Relaxed structures: YRu3Si2

Biaxial strain was applied to YRu3Si2 in the (10-10) plane. Positive strain is tensile. Indices refer to the conventional cell of the ordered crystal (P6/mmm). The atoms and the rest of the lattice relaxed, so that the only stress is the imposed one.

YRu3Si2 (P6/mmm), unstable to distortion according to a learned potential, relaxed in r2SCAN (VASP):
{"group": "P6/mmm", "cell": {"a": 5.545, "c": 3.598}, "sites": [["Ru", "3g", 0, 0.5, 0.5], ["Si", "2c", "1/3", "2/3", 0], ["Y", "1a", 0, 0, 0]]}

YRu3Si2 (P6/mmm), -2% biaxial strain in the (10-10) plane, relaxed in r2SCAN (VASP):
{"group": "Cmmm", "cell": {"a": 5.434, "b": 9.8, "c": 3.526}, "sites": [["Ru", "2c", 0, 0.5, 0.5], ["Ru", "4f", 0.25, 0.25, 0.5], ["Si", "4i", 0, 0.3349, 0], ["Y", "2a", 0, 0, 0]]}

YRu3Si2 (P6/mmm), -2% biaxial strain in the (10-10) plane, relaxed in PBEsol (VASP):
{"group": "Cmmm", "cell": {"a": 5.381, "b": 9.707, "c": 3.539}, "sites": [["Ru", "2c", 0, 0.5, 0.5], ["Ru", "4f", 0.25, 0.25, 0.5], ["Si", "4i", 0, 0.3351, 0], ["Y", "2a", 0, 0, 0]]}

YRu3Si2 (P6/mmm), -1% biaxial strain in the (10-10) plane, relaxed in r2SCAN (VASP):
{"group": "Cmmm", "cell": {"a": 5.49, "b": 9.701, "c": 3.562}, "sites": [["Ru", "2c", 0, 0.5, 0.5], ["Ru", "4f", 0.25, 0.25, 0.5], ["Si", "4i", 0, 0.334, 0], ["Y", "2a", 0, 0, 0]]}

YRu3Si2 (P6/mmm), -1% biaxial strain in the (10-10) plane, relaxed in PBEsol (VASP):
{"group": "Cmmm", "cell": {"a": 5.436, "b": 9.609, "c": 3.575}, "sites": [["Ru", "2c", 0, 0.5, 0.5], ["Ru", "4f", 0.25, 0.25, 0.5], ["Si", "4i", 0, 0.3341, 0], ["Y", "2a", 0, 0, 0]]}

YRu3Si2 (P6/mmm), +1% biaxial strain in the (10-10) plane, relaxed in r2SCAN (VASP):
{"group": "Cmmm", "cell": {"a": 5.6, "b": 9.514, "c": 3.634}, "sites": [["Ru", "2c", 0, 0.5, 0.5], ["Ru", "4f", 0.25, 0.25, 0.5], ["Si", "4i", 0, 0.3328, 0], ["Y", "2a", 0, 0, 0]]}

YRu3Si2 (P6/mmm), +1% biaxial strain in the (10-10) plane, relaxed in PBEsol (VASP):
{"group": "Cmmm", "cell": {"a": 5.546, "b": 9.417, "c": 3.647}, "sites": [["Ru", "2c", 0, 0.5, 0.5], ["Ru", "4f", 0.25, 0.25, 0.5], ["Si", "4i", 0, 0.3327, 0], ["Y", "2a", 0, 0, 0]]}

YRu3Si2 (P6/mmm), +2% biaxial strain in the (10-10) plane, relaxed in r2SCAN (VASP):
{"group": "Cmmm", "cell": {"a": 5.656, "b": 9.427, "c": 3.67}, "sites": [["Ru", "2c", 0, 0.5, 0.5], ["Ru", "4f", 0.25, 0.25, 0.5], ["Si", "4i", 0, 0.3326, 0], ["Y", "2a", 0, 0, 0]]}

YRu3Si2 (P6/mmm), +2% biaxial strain in the (10-10) plane, relaxed in PBEsol (VASP):
{"group": "Cmmm", "cell": {"a": 5.601, "b": 9.324, "c": 3.684}, "sites": [["Ru", "2c", 0, 0.5, 0.5], ["Ru", "4f", 0.25, 0.25, 0.5], ["Si", "4i", 0, 0.3323, 0], ["Y", "2a", 0, 0, 0]]}

YRu3Si2 (P6/mmm), +2% biaxial strain in the (10-10) plane, other dimensions held, relaxed in r2SCAN (VASP):
{"group": "Cmmm", "cell": {"a": 5.656, "b": 9.604, "c": 3.67}, "sites": [["Ru", "2c", 0, 0.5, 0.5], ["Ru", "4f", 0.25, 0.25, 0.5], ["Si", "4i", 0, 0.3329, 0], ["Y", "2a", 0, 0, 0]]}

YRu3Si2 (P6/mmm), +2% biaxial strain in the (10-10) plane, other dimensions held, relaxed in PBEsol (VASP):
{"group": "Cmmm", "cell": {"a": 5.601, "b": 9.511, "c": 3.684}, "sites": [["Ru", "2c", 0, 0.5, 0.5], ["Ru", "4f", 0.25, 0.25, 0.5], ["Si", "4i", 0, 0.3328, 0], ["Y", "2a", 0, 0, 0]]}
